Zr2VNiGe2 (P-4m2)

This crystal was derived from Zr2VMnGe2 (P-4m2) by replacing Mn by Ni.

Method
VASP relaxed the cell in PBEsol, with PBE PAW potentials (V_sv, Ni, Ge_d, Zr_sv), a 500 eV cutoff, Gaussian smearing of 0.1 eV. That geometry also served for the hybrid HSE06 (our DFT code). A copy was also relaxed with the machine-learned potential MACE-MPA-0.

Computing times, on virtual CPUs of a shared AMD EPYC server
Method | k-points | One run
PBEsol (VASP) | 11×11×6 | not given
MS-PBEl (VASP) | 11×11×6 | not given
r2SCAN (our DFT code) | 11×11×6 | 2.1 min on 1 CPU
HSE06 (our DFT code) | 9×9×5 | 2.1 min on 8 CPUs
MACE-MPA-0 | n/a | under 1 s on 1 CPU
PBEsol+DMFT (w2dynamics) | 12×12×8 | not given
One run is the wall time to compute the 6-atom cell from scratch, at fixed geometry with those k-points, plus any analysis of its bands, orbitals and charges, which differs between methods. DMFT's k-points and times are for primitive cells, which can have fewer atoms, and one run covers its bands and all the iterations of its loop.

The anisotropy is the energy with the spins across an axis, as a mean over such directions, less that with them along it. Here that axis is the crystal's main axis of symmetry. It is the spin-orbit part alone, with no dipolar or shape energy, for a perfectly ordered crystal at 0 K, from the magnetic force theorem on a finer k-mesh than the one listed (in the first method, 17×17×10). In tests on 17 metals, PBEsol gave the measured sign for 16, but came within a factor of two for only 10. HSE06 tends to make a metal's bands too wide and its moments too large, so a GGA is often nearer to measurement. Bulk Zr2VNiGe2 was computed with parallel spins. At its relaxed geometry under PBEsol, the lower of two antiparallel starts ends within 15 meV per magnetic atom, so the true order is left open.

Structure
The crystal is tetragonal (P-4m2). Its primitive cell in POSCAR format:
Zr2VNiGe2
1.0
3.7615 0 0
0 3.7615 0
0 0 6.8209
V Ni Ge Zr
1 1 2 2
Direct
0 0 0
0.5 0.5 0
0 0.5 0.7575
0.5 0 0.2425
0 0.5 0.341
0.5 0 0.659

Properties
Formation energy (eV/atom): PBEsol gives −0.689, MACE-MPA-0 gives −0.663
Spin moment per atom (μB): PBEsol gives 0.16, HSE06 gives 0.38
Volume per atom (Å³): PBEsol gives 16.08, MACE-MPA-0 gives 16.67
Magnetocrystalline anisotropy (positive for an easy axis), in meV/atom: PBEsol gives −0.001

It has no band gap in PBEsol, and the states at the Fermi level are mainly V d and Zr d. It has none in HSE06 either. Dynamical mean-field theory (PBEsol+DMFT in w2dynamics; U = 8.5 eV and J = 0.93 eV on Ni d; U = 4.9 eV and J = 0.64 eV on V d) describes the paramagnet at 600 K. Such results depend on U and J. The paramagnet is a metal whose quasiparticles are damped, so its mass enhancement is rough. It has a mass enhancement of 1.5 and unscreened d moments of up to 0.8 μB.

Stability
At 0 K, PBEsol in our DFT code finds no imaginary vibration at the zone centre.